Computed properties of TaWTi2S8 (P3m1)

This crystal was derived from TaWV2S8 (P3m1; itself made from WS2 by substitution) by replacing V by Ti.

We optimised the atoms and lattice with plane-wave r2SCAN+D3(BJ) in our DFT code, keeping the symmetry. For comparison we relaxed it with the hybrid HSE06+D3(BJ) (our DFT code) and rVV10 (our DFT code).

Computing times, on virtual CPUs of a shared AMD EPYC server
Method | k-points | One run
r2SCAN+D3(BJ) (our DFT code) | 11×11×1 | 40 s on 1 CPU
rVV10 (our DFT code) | 11×11×1 | 27 s on 1 CPU
r2SCAN+rVV10 (VASP) | 11×11×1 | not given
HSE06+D3(BJ) (our DFT code) | 10×10×1 | 66 s on 4 CPUs
One run is the wall time to compute the 12-atom cell from scratch, at fixed geometry with those k-points, plus any analysis of its bands, orbitals and charges, which differs between methods.

The formation energy's elemental references include the S8 molecule. HSE06+D3(BJ) (our DFT code): In tests on layered crystals, this functional made a layer's own lattice about 1% too small, and put the layers about 3% too close. HSE06+D3(BJ) tends to make a metal's bands too wide and its moments too large, so a GGA is often nearer to measurement. The density of states is a broadened average over interpolated bands, and can be 20% or more from the value at the Fermi level itself.

The crystal is trigonal (P3m1). Its primitive cell in fractional coordinates:
a, b, c = 3.282, 3.282, 24.411 Å; α, β, γ = 90°, 90°, 120°
S 0.3333 0.6667 0.3135
S 0.6667 0.3333 0.0638
S 0.3333 0.6667 0.4368
S 0.6667 0.3333 0.1884
S 0.3333 0.6667 0.8105
S 0.6667 0.3333 0.5626
S 0.3333 0.6667 0.9385
S 0.6667 0.3333 0.6859
Ti 0.6667 0.3333 0.3754
Ti 0.3333 0.6667 0.6243
Ta 0.6667 0.3333 0.8743
W 0.3333 0.6667 0.1261

At 0 K, r2SCAN+D3(BJ) finds no imaginary vibration at the zone centre.

Property | Method and value
Formation energy (eV/atom) | r2SCAN+D3(BJ) gives −1.268, HSE06+D3(BJ) gives −1.272, rVV10 gives −1.146
Volume per atom (Å³) | r2SCAN+D3(BJ) gives 18.97, HSE06+D3(BJ) gives 17.82, rVV10 gives 19.56
Bulk modulus (GPa) | rVV10 gives 51
Density of states within 0.4 eV of E_F (states/eV per atom) | r2SCAN+D3(BJ) gives 0.35, HSE06+D3(BJ) gives 0.21, rVV10 gives 0.42

It has no band gap in r2SCAN+D3(BJ), and the states at the Fermi level are mainly Ta d, Ti d and S p. It has none in HSE06+D3(BJ) either. SCAN+rVV10 in the program VASP has no result, as its relaxation didn't settle in 14 steps.